Relaxed structures: CdZn5S4Te2

One point defect at a time was put into CdZn5S4Te2: S vacancy (site 2 of 4); Te-on-Zn antisite (site 4 of 5); Zn vacancy (site 5 of 5). The perfect cell has 36 atoms. Its lattice was held, and the atoms relaxed.

A neutral S vacancy (site 2 of 4) in CdZn5S4Te2 (P3m1), 36-atom cell, relaxed in r2SCAN:
{"group": "P31m", "cell": {"a": 6.997, "c": 19.9}, "sites": [["Cd", "3c", 0, 0.3355, 0.0113], ["S", "1a", 0, 0, 0.0597], ["S", "2b", "1/3", "2/3", 0.0621], ["S", "2b", "1/3", "2/3", 0.3651], ["S", "3c", 0, 0.3287, 0.2154], ["S", "3c", 0, 0.3354, 0.8824], ["Te", "1a", 0, 0, 0.7163], ["Te", "2b", "1/3", "2/3", 0.7092], ["Te", "3c", 0, 0.3068, 0.5232], ["Zn", "1a", 0, 0, 0.1774], ["Zn", "1a", 0, 0, 0.4326], ["Zn", "1a", 0, 0, 0.8489], ["Zn", "2b", "1/3", "2/3", 0.1802], ["Zn", "2b", "1/3", "2/3", 0.484], ["Zn", "2b", "1/3", "2/3", 0.8441], ["Zn", "3c", 0, 0.3251, 0.6562], ["Zn", "3c", 0, 0.3401, 0.3336]]}

A neutral S vacancy (site 2 of 4) in CdZn5S4Te2 (P3m1), 36-atom cell, relaxed in PBEsol:
{"group": "P31m", "cell": {"a": 6.941, "c": 19.763}, "sites": [["Cd", "3c", 0, 0.6639, 0.9887], ["S", "1a", 0, 0, 0.9407], ["S", "2b", "1/3", "2/3", 0.6345], ["S", "2b", "1/3", "2/3", 0.9377], ["S", "3c", 0, 0.6641, 0.1176], ["S", "3c", 0, 0.6716, 0.7842], ["Te", "1a", 0, 0, 0.2827], ["Te", "2b", "1/3", "2/3", 0.2914], ["Te", "3c", 0, 0.6972, 0.4776], ["Zn", "1a", 0, 0, 0.1499], ["Zn", "1a", 0, 0, 0.5706], ["Zn", "1a", 0, 0, 0.8227], ["Zn", "2b", "1/3", "2/3", 0.1559], ["Zn", "2b", "1/3", "2/3", 0.516], ["Zn", "2b", "1/3", "2/3", 0.8191], ["Zn", "3c", 0, 0.6636, 0.6654], ["Zn", "3c", 0, 0.6768, 0.3445]]}

A neutral Te-on-Zn antisite (site 4 of 5) in CdZn5S4Te2 (P3m1), 36-atom cell, relaxed in r2SCAN:
36
Lattice="6.0594 3.4984 0 6.0594 -3.4984 0 0 0 -19.9003" pbc="T T T"
S 6.026 -1.176 -17.565
S 10.067 -1.173 -17.517
S 8.049 2.322 -17.517
Zn 8.033 -2.333 -16.862
Zn 6.028 1.14 -16.862
Zn 10.082 1.166 -16.856
Te 4.058 -2.313 -14.235
Te 8.02 -2.314 -14.237
Te 6.038 1.12 -14.237
Zn 10.078 -1.169 -13.255
Zn 8.059 2.329 -13.255
Zn 6.041 -1.167 -13.042
Te 10.073 -1.147 -10.669
Te 8.075 2.314 -10.669
Te 6.027 -1.175 -10.42
Zn 2.066 1.113 -9.571
Zn 6.029 1.247 -9.571
Zn 10.004 1.121 -9.461
S 2.399 0.931 -7.282
S 6.037 1.626 -7.282
S 9.828 1.019 -7.22
Zn 10.062 -1.097 -6.459
Zn 8.112 2.279 -6.459
Te 6.73 -0.77 -6.371
S 3.981 2.284 -4.112
S 8 2.32 -4.112
S 5.973 -1.207 -3.992
Zn 9.956 1.093 -3.475
Zn 2.028 1.104 -3.387
Zn 6.002 1.218 -3.387
S 1.986 1.143 -1.078
S 10.046 1.145 -1.137
S 6.015 1.162 -1.078
Cd 6.003 -1.189 -0.193
Cd 10.055 -1.164 -0.142
Cd 8.051 2.307 -0.142

A neutral Te-on-Zn antisite (site 4 of 5) in CdZn5S4Te2 (P3m1), 36-atom cell, relaxed in PBEsol:
36
Lattice="6.0113 3.4706 0 6.0113 -3.4706 0 0 0 -19.7629" pbc="T T T"
S 5.978 -1.167 -17.447
S 9.987 -1.164 -17.398
S 7.985 2.304 -17.398
Zn 7.969 -2.315 -16.756
Zn 5.98 1.131 -16.756
Zn 10.002 1.156 -16.754
Te 4.035 -2.289 -14.148
Te 7.955 -2.291 -14.145
Te 5.993 1.107 -14.145
Zn 10.001 -1.155 -13.169
Zn 8 2.311 -13.169
Zn 5.996 -1.156 -12.939
Te 9.991 -1.131 -10.599
Te 8.016 2.29 -10.599
Te 5.974 -1.169 -10.341
Zn 2.051 1.102 -9.503
Zn 5.979 1.239 -9.503
Zn 9.921 1.11 -9.374
S 2.389 0.919 -7.234
S 5.99 1.624 -7.234
S 9.806 1.043 -7.136
Zn 9.973 -1.082 -6.403
Zn 8.049 2.251 -6.403
Te 6.695 -0.753 -6.342
S 3.939 2.26 -4.078
S 7.926 2.295 -4.078
S 5.916 -1.203 -3.967
Zn 1.99 1.098 -3.371
Zn 9.872 1.081 -3.449
Zn 5.945 1.188 -3.371
S 1.966 1.132 -1.07
S 9.964 1.134 -1.124
S 5.963 1.15 -1.07
Cd 5.954 -1.181 -0.19
Cd 9.971 -1.158 -0.142
Cd 7.982 2.287 -0.142

A neutral Zn vacancy (site 5 of 5) in CdZn5S4Te2 (P3m1), 36-atom cell, relaxed in r2SCAN:
{"group": "P31m", "cell": {"a": 6.997, "c": 19.9}, "sites": [["Cd", "3c", 0, 0.3175, 0.0162], ["S", "1a", 0, 0, 0.0679], ["S", "1a", 0, 0, 0.355], ["S", "2b", "1/3", "2/3", 0.0537], ["S", "2b", "1/3", "2/3", 0.36], ["S", "3c", 0, 0.3327, 0.8833], ["S", "3c", 0, 0.3626, 0.2057], ["Te", "1a", 0, 0, 0.7169], ["Te", "2b", "1/3", "2/3", 0.7169], ["Te", "3c", 0, 0.3306, 0.5308], ["Zn", "1a", 0, 0, 0.4687], ["Zn", "1a", 0, 0, 0.8543], ["Zn", "2b", "1/3", "2/3", 0.1728], ["Zn", "2b", "1/3", "2/3", 0.4733], ["Zn", "2b", "1/3", "2/3", 0.8555], ["Zn", "3c", 0, 0.3331, 0.6614], ["Zn", "3c", 0, 0.3384, 0.3188]]}

A neutral Zn vacancy (site 5 of 5) in CdZn5S4Te2 (P3m1), 36-atom cell, relaxed in PBEsol:
{"group": "P31m", "cell": {"a": 6.941, "c": 19.763}, "sites": [["Cd", "3c", 0, 0.6842, 0.9837], ["S", "1a", 0, 0, 0.6456], ["S", "1a", 0, 0, 0.9295], ["S", "2b", "1/3", "2/3", 0.641], ["S", "2b", "1/3", "2/3", 0.9464], ["S", "3c", 0, 0.6423, 0.7955], ["S", "3c", 0, 0.6677, 0.116], ["Te", "1a", 0, 0, 0.2825], ["Te", "2b", "1/3", "2/3", 0.2822], ["Te", "3c", 0, 0.6694, 0.4692], ["Zn", "1a", 0, 0, 0.1455], ["Zn", "1a", 0, 0, 0.5317], ["Zn", "2b", "1/3", "2/3", 0.1439], ["Zn", "2b", "1/3", "2/3", 0.5273], ["Zn", "2b", "1/3", "2/3", 0.827], ["Zn", "3c", 0, 0.6618, 0.6818], ["Zn", "3c", 0, 0.6666, 0.3386]]}
